Computed properties of HfZrCu6 (R-3)

The starting structure is a calculated one from the Alexandria database (agm005818906).

Method
r2SCAN: meta-GGA DFT (our DFT code), gave the structure
HSE06: hybrid DFT (our DFT code), at the r2SCAN geometry
PBEsol: plane-wave DFT (our DFT code), relaxed for itself
MACE-MPA-0: machine-learned potential, relaxed for itself

Computing times, on virtual CPUs of a shared AMD EPYC server
Method | k-points | One run
r2SCAN (our DFT code) | 8×8×8 | 68 s on 1 CPU
r2SCAN (VASP) | 8×8×8 | not given
PBEsol (our DFT code) | 8×8×8 | 63 s on 1 CPU
r2SCAN+D3(BJ)-ATM (our DFT code) | 8×8×8 | 98 s on 1 CPU
HSE06 (our DFT code) | 8×8×8 | 2.4 min on 12 CPUs
MACE-MPA-0 | n/a | under 1 s on 1 CPU
One run is the wall time to compute the 8-atom cell from scratch, at fixed geometry with those k-points, plus any analysis of its bands, orbitals and charges, which differs between methods.

HSE06 tends to make a metal's bands too wide and its moments too large, so a GGA is often nearer to measurement. The density of states is a broadened average over interpolated bands, and can be 20% or more from the value at the Fermi level itself.

Structure
Trigonal, R-3 (No. 148, hexagonal axes), with a = 7.422 Å, c = 7.123 Å
Cu 18f (0.2958, 0.0015, 0.249)
Zr 3b (0, 0, 1/2)
Hf 3a (0, 0, 0)

Stability
At 0 K, PBEsol finds no imaginary vibration at the zone centre.

Properties
Formation energy (eV/atom): r2SCAN gives −0.098, PBEsol gives −0.107, MACE-MPA-0 gives −0.104
Volume per atom (Å³): r2SCAN gives 14.16, PBEsol gives 13.93, MACE-MPA-0 gives 14.62
Bulk modulus (GPa): PBEsol gives 153, MACE-MPA-0 gives 132
Density of states at E_F (states/eV per atom): r2SCAN gives 0.63, HSE06 gives 0.55, PBEsol gives 0.66
Shear modulus (GPa): PBEsol gives 32, MACE-MPA-0 gives 36
Debye temperature from elasticity (K): PBEsol gives 253, MACE-MPA-0 gives 269
Highest phonon at Γ (cm⁻¹): PBEsol gives 252, MACE-MPA-0 gives 214

It has no band gap in r2SCAN. It has none in HSE06 either.